Relaxed structures: PtZn3

In PtZn3, one Pt atom in 8 was replaced by Co, Pd or Au. All runs used one cell of 32 atoms, in which the atoms and the lattice relaxed.

PtZn3 (Pmmn), relaxed in r2SCAN+rVV10:
{"group": "Pmmn", "origin": 2, "cell": {"a": 4.357, "b": 5.309, "c": 4.787}, "sites": [["Pt", "2a", 0.25, 0.25, 0.8255], ["Zn", "2b", 0.25, 0.75, 0.8585], ["Zn", "4e", 0.25, 0.0052, 0.3367]]}

PtZn3 (Pmmn), relaxed in HSE06:
{"group": "Pmmn", "origin": 2, "cell": {"a": 4.414, "b": 5.353, "c": 4.869}, "sites": [["Pt", "2a", 0.25, 0.25, 0.8236], ["Zn", "2b", 0.25, 0.75, 0.867], ["Zn", "4e", 0.25, 0.0053, 0.3379]]}

Co substituting for Pt in PtZn3 (Pmmn), 1 in 8, relaxed in r2SCAN:
{"group": "Imm2", "cell": {"a": 8.691, "b": 10.604, "c": 9.617}, "sites": [["Co", "2b", 0, 0.5, 0.164], ["Pt", "2a", 0, 0, 0.1625], ["Pt", "2a", 0, 0, 0.6631], ["Pt", "2b", 0, 0.5, 0.6626], ["Pt", "8e", 0.2491, 0.2497, 0.3377], ["Zn", "4c", 0.2432, 0.5, 0.315], ["Zn", "4c", 0.2492, 0.5, 0.82], ["Zn", "4d", 0, 0.1213, 0.9174], ["Zn", "4d", 0, 0.1229, 0.4199], ["Zn", "4d", 0, 0.2502, 0.6809], ["Zn", "4d", 0, 0.2552, 0.1778], ["Zn", "4d", 0, 0.3792, 0.926], ["Zn", "4d", 0, 0.3803, 0.4146], ["Zn", "8e", 0.2437, 0.3754, 0.0825], ["Zn", "8e", 0.2497, 0.3715, 0.581]]}

Co substituting for Pt in PtZn3 (Pmmn), 1 in 8, relaxed in PBEsol:
{"group": "Imm2", "cell": {"a": 8.657, "b": 10.556, "c": 9.564}, "sites": [["Co", "2b", 0, 0.5, 0.1645], ["Pt", "2a", 0, 0, 0.1634], ["Pt", "2a", 0, 0, 0.6638], ["Pt", "2b", 0, 0.5, 0.6636], ["Pt", "8e", 0.2491, 0.2498, 0.3369], ["Zn", "4c", 0.2435, 0.5, 0.3162], ["Zn", "4c", 0.2494, 0.5, 0.8211], ["Zn", "4d", 0, 0.1215, 0.9176], ["Zn", "4d", 0, 0.123, 0.4199], ["Zn", "4d", 0, 0.2501, 0.6796], ["Zn", "4d", 0, 0.2552, 0.1769], ["Zn", "4d", 0, 0.3791, 0.9257], ["Zn", "4d", 0, 0.3801, 0.4148], ["Zn", "8e", 0.244, 0.3754, 0.0824], ["Zn", "8e", 0.2497, 0.3717, 0.581]]}

Co substituting for Pt in PtZn3 (Pmmn), 1 in 8, relaxed in r2SCAN+rVV10:
{"group": "Imm2", "cell": {"a": 8.659, "b": 10.56, "c": 9.56}, "sites": [["Co", "2b", 0, 0.5, 0.1646], ["Pt", "2a", 0, 0, 0.1635], ["Pt", "2a", 0, 0, 0.6638], ["Pt", "2b", 0, 0.5, 0.6636], ["Pt", "8e", 0.2491, 0.2498, 0.3369], ["Zn", "4c", 0.2434, 0.5, 0.3162], ["Zn", "4c", 0.2493, 0.5, 0.8213], ["Zn", "4d", 0, 0.1215, 0.9176], ["Zn", "4d", 0, 0.1231, 0.42], ["Zn", "4d", 0, 0.2501, 0.6794], ["Zn", "4d", 0, 0.2552, 0.1767], ["Zn", "4d", 0, 0.3791, 0.9258], ["Zn", "4d", 0, 0.3802, 0.4146], ["Zn", "8e", 0.2438, 0.3755, 0.0825], ["Zn", "8e", 0.2497, 0.3717, 0.5809]]}

Co substituting for Pt in PtZn3 (Pmmn), 1 in 8, relaxed in HSE06:
{"group": "Imm2", "cell": {"a": 8.775, "b": 10.637, "c": 9.732}, "sites": [["Co", "2b", 0, 0.5, 0.163], ["Pt", "2a", 0, 0, 0.1628], ["Pt", "2a", 0, 0, 0.6638], ["Pt", "2b", 0, 0.5, 0.6616], ["Pt", "8e", 0.249, 0.2496, 0.3377], ["Zn", "4c", 0.2426, 0.5, 0.3122], ["Zn", "4c", 0.2489, 0.5, 0.8167], ["Zn", "4d", 0, 0.1215, 0.9183], ["Zn", "4d", 0, 0.1231, 0.4211], ["Zn", "4d", 0, 0.2503, 0.6841], ["Zn", "4d", 0, 0.2545, 0.1811], ["Zn", "4d", 0, 0.379, 0.9264], ["Zn", "4d", 0, 0.3797, 0.4155], ["Zn", "8e", 0.2438, 0.3753, 0.0818], ["Zn", "8e", 0.2497, 0.3717, 0.58]]}

Pd substituting for Pt in PtZn3 (Pmmn), 1 in 8, relaxed in r2SCAN:
{"group": "Imm2", "cell": {"a": 8.736, "b": 10.653, "c": 9.633}, "sites": [["Pd", "2b", 0, 0.5, 0.1646], ["Pt", "2a", 0, 0, 0.1626], ["Pt", "2a", 0, 0, 0.6614], ["Pt", "2b", 0, 0.5, 0.6644], ["Pt", "8e", 0.2486, 0.2516, 0.3366], ["Zn", "4c", 0.2495, 0.5, 0.8214], ["Zn", "4c", 0.2497, 0, 0.8193], ["Zn", "4d", 0, 0.1221, 0.9184], ["Zn", "4d", 0, 0.1227, 0.4175], ["Zn", "4d", 0, 0.25, 0.6805], ["Zn", "4d", 0, 0.251, 0.1784], ["Zn", "4d", 0, 0.3772, 0.9196], ["Zn", "4d", 0, 0.3781, 0.4201], ["Zn", "8e", 0.2496, 0.3725, 0.0801], ["Zn", "8e", 0.2499, 0.1276, 0.0824]]}

Pd substituting for Pt in PtZn3 (Pmmn), 1 in 8, relaxed in PBEsol:
{"group": "Imm2", "cell": {"a": 8.702, "b": 10.603, "c": 9.58}, "sites": [["Pd", "2b", 0, 0.5, 0.1651], ["Pt", "2a", 0, 0, 0.1633], ["Pt", "2a", 0, 0, 0.6624], ["Pt", "2b", 0, 0.5, 0.6649], ["Pt", "8e", 0.2488, 0.2513, 0.336], ["Zn", "4c", 0.2496, 0.5, 0.8221], ["Zn", "4c", 0.2499, 0, 0.8204], ["Zn", "4d", 0, 0.1223, 0.9184], ["Zn", "4d", 0, 0.1227, 0.4178], ["Zn", "4d", 0, 0.25, 0.6794], ["Zn", "4d", 0, 0.2509, 0.1776], ["Zn", "4d", 0, 0.3772, 0.9197], ["Zn", "4d", 0, 0.378, 0.4198], ["Zn", "8e", 0.2496, 0.3727, 0.0804], ["Zn", "8e", 0.2499, 0.1275, 0.0821]]}

Pd substituting for Pt in PtZn3 (Pmmn), 1 in 8, relaxed in r2SCAN+rVV10:
{"group": "Imm2", "cell": {"a": 8.703, "b": 10.61, "c": 9.576}, "sites": [["Pd", "2b", 0, 0.5, 0.1654], ["Pt", "2a", 0, 0, 0.1635], ["Pt", "2a", 0, 0, 0.6624], ["Pt", "2b", 0, 0.5, 0.6651], ["Pt", "8e", 0.2486, 0.2514, 0.3358], ["Zn", "4c", 0.2495, 0.5, 0.8227], ["Zn", "4c", 0.2498, 0, 0.8207], ["Zn", "4d", 0, 0.1223, 0.9184], ["Zn", "4d", 0, 0.1228, 0.4177], ["Zn", "4d", 0, 0.25, 0.6791], ["Zn", "4d", 0, 0.251, 0.1771], ["Zn", "4d", 0, 0.3771, 0.9197], ["Zn", "4d", 0, 0.378, 0.4201], ["Zn", "8e", 0.2496, 0.3727, 0.0802], ["Zn", "8e", 0.2499, 0.1275, 0.0822]]}

Pd substituting for Pt in PtZn3 (Pmmn), 1 in 8, relaxed in HSE06:
{"group": "Imm2", "cell": {"a": 8.82, "b": 10.704, "c": 9.74}, "sites": [["Pd", "2b", 0, 0.5, 0.1645], ["Pt", "2a", 0, 0, 0.1627], ["Pt", "2a", 0, 0, 0.6613], ["Pt", "2b", 0, 0.5, 0.6639], ["Pt", "8e", 0.2486, 0.2518, 0.3367], ["Zn", "4c", 0.2492, 0, 0.8167], ["Zn", "4c", 0.2494, 0.5, 0.8185], ["Zn", "4d", 0, 0.1223, 0.9192], ["Zn", "4d", 0, 0.1227, 0.418], ["Zn", "4d", 0, 0.2499, 0.6832], ["Zn", "4d", 0, 0.2508, 0.1815], ["Zn", "4d", 0, 0.377, 0.9196], ["Zn", "4d", 0, 0.3777, 0.4211], ["Zn", "8e", 0.2497, 0.1275, 0.0819], ["Zn", "8e", 0.2499, 0.1276, 0.5794]]}

Au substituting for Pt in PtZn3 (Pmmn), 1 in 8, relaxed in r2SCAN:
{"group": "Imm2", "cell": {"a": 8.776, "b": 10.705, "c": 9.621}, "sites": [["Au", "2b", 0, 0.5, 0.161], ["Pt", "2a", 0, 0, 0.1622], ["Pt", "2a", 0, 0, 0.661], ["Pt", "2b", 0, 0.5, 0.664], ["Pt", "8e", 0.2494, 0.2515, 0.3375], ["Zn", "4c", 0.2472, 0, 0.8212], ["Zn", "4c", 0.2498, 0.5, 0.8214], ["Zn", "4d", 0, 0.1223, 0.4162], ["Zn", "4d", 0, 0.1225, 0.9188], ["Zn", "4d", 0, 0.2479, 0.1799], ["Zn", "4d", 0, 0.2496, 0.6801], ["Zn", "4d", 0, 0.3756, 0.9146], ["Zn", "4d", 0, 0.377, 0.4214], ["Zn", "8e", 0.2464, 0.1295, 0.5805], ["Zn", "8e", 0.2499, 0.1271, 0.0832]]}

Au substituting for Pt in PtZn3 (Pmmn), 1 in 8, relaxed in PBEsol:
{"group": "Imm2", "cell": {"a": 8.74, "b": 10.653, "c": 9.568}, "sites": [["Au", "2b", 0, 0.5, 0.1619], ["Pt", "2a", 0, 0, 0.1629], ["Pt", "2a", 0, 0, 0.6619], ["Pt", "2b", 0, 0.5, 0.6646], ["Pt", "8e", 0.2494, 0.2512, 0.3368], ["Zn", "4c", 0.2474, 0, 0.8223], ["Zn", "4c", 0.2499, 0.5, 0.8222], ["Zn", "4d", 0, 0.1224, 0.4164], ["Zn", "4d", 0, 0.1227, 0.9188], ["Zn", "4d", 0, 0.248, 0.1788], ["Zn", "4d", 0, 0.2497, 0.6792], ["Zn", "4d", 0, 0.3756, 0.915], ["Zn", "4d", 0, 0.3769, 0.4213], ["Zn", "8e", 0.2466, 0.1293, 0.5805], ["Zn", "8e", 0.25, 0.1271, 0.0829]]}

Au substituting for Pt in PtZn3 (Pmmn), 1 in 8, relaxed in r2SCAN+rVV10:
{"group": "Imm2", "cell": {"a": 8.742, "b": 10.659, "c": 9.564}, "sites": [["Au", "2b", 0, 0.5, 0.1621], ["Pt", "2a", 0, 0, 0.1628], ["Pt", "2a", 0, 0, 0.6619], ["Pt", "2b", 0, 0.5, 0.6648], ["Pt", "8e", 0.2494, 0.2513, 0.3367], ["Zn", "4c", 0.2473, 0, 0.8226], ["Zn", "4c", 0.2498, 0.5, 0.8226], ["Zn", "4d", 0, 0.1225, 0.4163], ["Zn", "4d", 0, 0.1227, 0.9187], ["Zn", "4d", 0, 0.248, 0.1784], ["Zn", "4d", 0, 0.2497, 0.6789], ["Zn", "4d", 0, 0.3756, 0.915], ["Zn", "4d", 0, 0.3769, 0.4214], ["Zn", "8e", 0.2466, 0.1292, 0.5805], ["Zn", "8e", 0.25, 0.127, 0.0829]]}

Au substituting for Pt in PtZn3 (Pmmn), 1 in 8, relaxed in HSE06:
{"group": "Imm2", "cell": {"a": 8.854, "b": 10.774, "c": 9.716}, "sites": [["Au", "2b", 0, 0.5, 0.1606], ["Pt", "2a", 0, 0, 0.1622], ["Pt", "2a", 0, 0, 0.6606], ["Pt", "2b", 0, 0.5, 0.6637], ["Pt", "8e", 0.2496, 0.2515, 0.3378], ["Zn", "4c", 0.2468, 0, 0.8189], ["Zn", "4c", 0.2498, 0.5, 0.8191], ["Zn", "4d", 0, 0.1222, 0.4165], ["Zn", "4d", 0, 0.1226, 0.9195], ["Zn", "4d", 0, 0.2476, 0.1825], ["Zn", "4d", 0, 0.2495, 0.6823], ["Zn", "4d", 0, 0.3756, 0.9145], ["Zn", "4d", 0, 0.3768, 0.4217], ["Zn", "8e", 0.2462, 0.1297, 0.5801], ["Zn", "8e", 0.2499, 0.1271, 0.0828]]}
